MnPtFe4 (Cmmm)

This crystal was derived from MnPtNi4 (Cmmm) by replacing Ni by Fe.

How was it computed?
We optimised the atoms and lattice with plane-wave r2SCAN in our DFT code, keeping the symmetry. For comparison we relaxed it with the hybrid HSE06 (our DFT code), PBEsol (our DFT code) and the machine-learned potential PET-OMat-S.

Computing times, on virtual CPUs of a shared AMD EPYC server
Method | k-points | One run
r2SCAN (our DFT code) | 11×11×10 | 1.8 min on 2 CPUs
PBEsol (our DFT code) | 11×11×10 | 2 min on 1 CPU
r2SCAN (our DFT code, second run) | 11×11×10 | 61 s on 2 CPUs
mBEEF (VASP) | 11×11×10 | not given
HSE06 (our DFT code) | 9×9×8 | 51 s on 16 CPUs
HISS (our DFT code) | 9×9×8 | 66 s on 16 CPUs
PET-OMat-S | n/a | under 1 s on 1 CPU
PBEsol+DMFT (w2dynamics) | 12×8×12 | not given
One run is the wall time to compute the 6-atom cell from scratch, at fixed geometry with those k-points, plus any analysis of its bands, orbitals and charges, which differs between methods. DMFT's k-points and times are for primitive cells, which can have fewer atoms, and one run covers its bands and all the iterations of its loop.

The cell's proportions changed by 43% as it relaxed. r2SCAN tends to overstate a metal's moments. The formation energy's elemental references include antiferromagnetic fcc Mn. HSE06 tends to make a metal's bands too wide and its moments too large, so a GGA is often nearer to measurement. The density of states is a broadened average over interpolated bands, and can be 20% or more from the value at the Fermi level itself. The spins were started parallel, and another order may lie lower.

Where are the atoms?
The crystal is orthorhombic (Cmmm). Its primitive cell in POSCAR format:
MnPtFe4
1.0
1.4712 -6.3159 0
1.4712 6.3159 0
0 0 4.1812
Mn Fe Pt
1 4 1
Direct
0 0 0
0.6741 0.3259 0
0.3259 0.6741 0
0.8284 0.1716 0.5
0.1716 0.8284 0.5
0.5 0.5 0.5

What is known of its stability?
At 0 K, PBEsol finds no imaginary vibration at the zone centre.

What does the calculation predict?
Formation energy (eV/atom): r2SCAN gives −0.164, HSE06 gives −0.224, PBEsol gives 0.018, PET-OMat-S gives −0.048
Spin moment per atom (μB): r2SCAN gives 2.55, HSE06 gives 2.78, PBEsol gives 2.21
Volume per atom (Å³): r2SCAN gives 12.95, HSE06 gives 13.62, PBEsol gives 12.13, PET-OMat-S gives 12.89
Bulk modulus (GPa): PET-OMat-S gives 141
Density of states at E_F (states/eV per atom): r2SCAN gives 0.51, HSE06 gives 0.36, PBEsol gives 0.89
Highest phonon at Γ (cm⁻¹): PBEsol gives 301, PET-OMat-S gives 280

It has no band gap in r2SCAN, and the states at the Fermi level are mainly Fe d. It has none in HSE06 or HISS either. Dynamical mean-field theory (PBEsol+DMFT in w2dynamics; U = 6.6 eV and J = 0.82 eV on Fe d; U = 6 eV and J = 0.76 eV on Mn d) describes the paramagnet at 600 K. Such results depend on U and J. The paramagnet is a bad metal, in which d electrons of Mn and Fe scatter too strongly to form quasiparticles, so it has no mass enhancement. It has unscreened d moments of up to 3.6 μB.